Relaxed structures: SrCuO2

Biaxial strain was applied to SrCuO2 in the (100) plane. Positive strain is tensile. The atoms and the rest of the lattice relaxed, so that the only stress is the imposed one.

SrCuO2 (P4/mmm), relaxed in vdW-DF (SIESTA):
{"group": "P4/mmm", "cell": {"a": 4.036, "c": 3.509}, "sites": [["Cu", "1d", 0.5, 0.5, 0.5], ["O", "2e", 0, 0.5, 0.5], ["Sr", "1a", 0, 0, 0]]}

SrCuO2 (P4/mmm), -1.2% biaxial strain in the (100) plane, relaxed in r2SCAN (our DFT code):
{"group": "Pmmm", "cell": {"a": 3.407, "b": 3.859, "c": 3.938}, "sites": [["Cu", "1h", 0.5, 0.5, 0.5], ["O", "1d", 0.5, 0, 0.5], ["O", "1f", 0.5, 0.5, 0], ["Sr", "1a", 0, 0, 0]]}

SrCuO2 (P4/mmm), -1.2% biaxial strain in the (100) plane, relaxed in PBEsol (our DFT code):
{"group": "Pmmm", "cell": {"a": 3.385, "b": 3.838, "c": 3.916}, "sites": [["Cu", "1h", 0.5, 0.5, 0.5], ["O", "1d", 0.5, 0, 0.5], ["O", "1f", 0.5, 0.5, 0], ["Sr", "1a", 0, 0, 0]]}

SrCuO2 (P4/mmm), -1.2% biaxial strain in the (100) plane, relaxed in LDA (VASP):
{"group": "Pmmm", "cell": {"a": 3.353, "b": 3.802, "c": 3.878}, "sites": [["Cu", "1h", 0.5, 0.5, 0.5], ["O", "1d", 0.5, 0, 0.5], ["O", "1f", 0.5, 0.5, 0], ["Sr", "1a", 0, 0, 0]]}

SrCuO2 (P4/mmm), -1.2% biaxial strain in the (100) plane, relaxed in HSE06 (our DFT code):
{"group": "Pmmm", "cell": {"a": 3.398, "b": 3.869, "c": 3.955}, "sites": [["Cu", "1h", 0.5, 0.5, 0.5], ["O", "1d", 0.5, 0, 0.5], ["O", "1f", 0.5, 0.5, 0], ["Sr", "1a", 0, 0, 0]]}

SrCuO2 (P4/mmm), -1.2% biaxial strain in the (100) plane, relaxed in vdW-DF (SIESTA):
{"group": "Pmmm", "cell": {"a": 3.467, "b": 3.988, "c": 4.068}, "sites": [["Cu", "1h", 0.5, 0.5, 0.5], ["O", "1d", 0.5, 0, 0.5], ["O", "1f", 0.5, 0.5, 0], ["Sr", "1a", 0, 0, 0]]}

SrCuO2 (P4/mmm), -2.4% biaxial strain in the (100) plane, relaxed in r2SCAN (our DFT code):
{"group": "Pmmm", "cell": {"a": 3.366, "b": 3.812, "c": 3.971}, "sites": [["Cu", "1h", 0.5, 0.5, 0.5], ["O", "1d", 0.5, 0, 0.5], ["O", "1f", 0.5, 0.5, 0], ["Sr", "1a", 0, 0, 0]]}

SrCuO2 (P4/mmm), -2.4% biaxial strain in the (100) plane, relaxed in PBEsol (our DFT code):
{"group": "Pmmm", "cell": {"a": 3.344, "b": 3.792, "c": 3.949}, "sites": [["Cu", "1h", 0.5, 0.5, 0.5], ["O", "1d", 0.5, 0, 0.5], ["O", "1f", 0.5, 0.5, 0], ["Sr", "1a", 0, 0, 0]]}

SrCuO2 (P4/mmm), -2.4% biaxial strain in the (100) plane, relaxed in LDA (VASP):
{"group": "Pmmm", "cell": {"a": 3.312, "b": 3.756, "c": 3.911}, "sites": [["Cu", "1h", 0.5, 0.5, 0.5], ["O", "1d", 0.5, 0, 0.5], ["O", "1f", 0.5, 0.5, 0], ["Sr", "1a", 0, 0, 0]]}

SrCuO2 (P4/mmm), -2.4% biaxial strain in the (100) plane, relaxed in HSE06 (our DFT code):
{"group": "Pmmm", "cell": {"a": 3.357, "b": 3.822, "c": 3.992}, "sites": [["Cu", "1h", 0.5, 0.5, 0.5], ["O", "1d", 0.5, 0, 0.5], ["O", "1f", 0.5, 0.5, 0], ["Sr", "1a", 0, 0, 0]]}

SrCuO2 (P4/mmm), -2.4% biaxial strain in the (100) plane, relaxed in vdW-DF (SIESTA):
{"group": "Pmmm", "cell": {"a": 3.425, "b": 3.939, "c": 4.103}, "sites": [["Cu", "1h", 0.5, 0.5, 0.5], ["O", "1d", 0.5, 0, 0.5], ["O", "1f", 0.5, 0.5, 0], ["Sr", "1a", 0, 0, 0]]}

SrCuO2 (P4/mmm), -3.6% biaxial strain in the (100) plane, relaxed in r2SCAN (our DFT code):
{"group": "Pmmm", "cell": {"a": 3.324, "b": 3.766, "c": 4.006}, "sites": [["Cu", "1h", 0.5, 0.5, 0.5], ["O", "1d", 0.5, 0, 0.5], ["O", "1f", 0.5, 0.5, 0], ["Sr", "1a", 0, 0, 0]]}

SrCuO2 (P4/mmm), -3.6% biaxial strain in the (100) plane, relaxed in PBEsol (our DFT code):
{"group": "Pmmm", "cell": {"a": 3.303, "b": 3.745, "c": 3.983}, "sites": [["Cu", "1h", 0.5, 0.5, 0.5], ["O", "1d", 0.5, 0, 0.5], ["O", "1f", 0.5, 0.5, 0], ["Sr", "1a", 0, 0, 0]]}

SrCuO2 (P4/mmm), -3.6% biaxial strain in the (100) plane, relaxed in LDA (VASP):
{"group": "Pmmm", "cell": {"a": 3.272, "b": 3.71, "c": 3.945}, "sites": [["Cu", "1h", 0.5, 0.5, 0.5], ["O", "1d", 0.5, 0, 0.5], ["O", "1f", 0.5, 0.5, 0], ["Sr", "1a", 0, 0, 0]]}

SrCuO2 (P4/mmm), -3.6% biaxial strain in the (100) plane, relaxed in HSE06 (our DFT code):
{"group": "Pmmm", "cell": {"a": 3.315, "b": 3.775, "c": 4.03}, "sites": [["Cu", "1h", 0.5, 0.5, 0.5], ["O", "1d", 0.5, 0, 0.5], ["O", "1f", 0.5, 0.5, 0], ["Sr", "1a", 0, 0, 0]]}

SrCuO2 (P4/mmm), -3.6% biaxial strain in the (100) plane, relaxed in vdW-DF (SIESTA):
{"group": "Pmmm", "cell": {"a": 3.382, "b": 3.891, "c": 4.142}, "sites": [["Cu", "1h", 0.5, 0.5, 0.5], ["O", "1d", 0.5, 0, 0.5], ["O", "1f", 0.5, 0.5, 0], ["Sr", "1a", 0, 0, 0]]}

SrCuO2 (P4/mmm), -3.6% biaxial strain in the (100) plane, other dimensions held, relaxed in r2SCAN (our DFT code):
{"group": "Pmmm", "cell": {"a": 3.324, "b": 3.766, "c": 3.906}, "sites": [["Cu", "1h", 0.5, 0.5, 0.5], ["O", "1d", 0.5, 0, 0.5], ["O", "1f", 0.5, 0.5, 0], ["Sr", "1a", 0, 0, 0]]}

SrCuO2 (P4/mmm), -3.6% biaxial strain in the (100) plane, other dimensions held, relaxed in PBEsol (our DFT code):
{"group": "Pmmm", "cell": {"a": 3.303, "b": 3.745, "c": 3.885}, "sites": [["Cu", "1h", 0.5, 0.5, 0.5], ["O", "1d", 0.5, 0, 0.5], ["O", "1f", 0.5, 0.5, 0], ["Sr", "1a", 0, 0, 0]]}

SrCuO2 (P4/mmm), -3.6% biaxial strain in the (100) plane, other dimensions held, relaxed in LDA (VASP):
{"group": "Pmmm", "cell": {"a": 3.272, "b": 3.71, "c": 3.848}, "sites": [["Cu", "1h", 0.5, 0.5, 0.5], ["O", "1d", 0.5, 0, 0.5], ["O", "1f", 0.5, 0.5, 0], ["Sr", "1a", 0, 0, 0]]}

SrCuO2 (P4/mmm), -3.6% biaxial strain in the (100) plane, other dimensions held, relaxed in HSE06 (our DFT code):
{"group": "Pmmm", "cell": {"a": 3.315, "b": 3.775, "c": 3.916}, "sites": [["Cu", "1h", 0.5, 0.5, 0.5], ["O", "1d", 0.5, 0, 0.5], ["O", "1f", 0.5, 0.5, 0], ["Sr", "1a", 0, 0, 0]]}

SrCuO2 (P4/mmm), -3.6% biaxial strain in the (100) plane, other dimensions held, relaxed in vdW-DF (SIESTA):
{"group": "Pmmm", "cell": {"a": 3.382, "b": 3.891, "c": 4.036}, "sites": [["Cu", "1h", 0.5, 0.5, 0.5], ["O", "1d", 0.5, 0, 0.5], ["O", "1f", 0.5, 0.5, 0], ["Sr", "1a", 0, 0, 0]]}
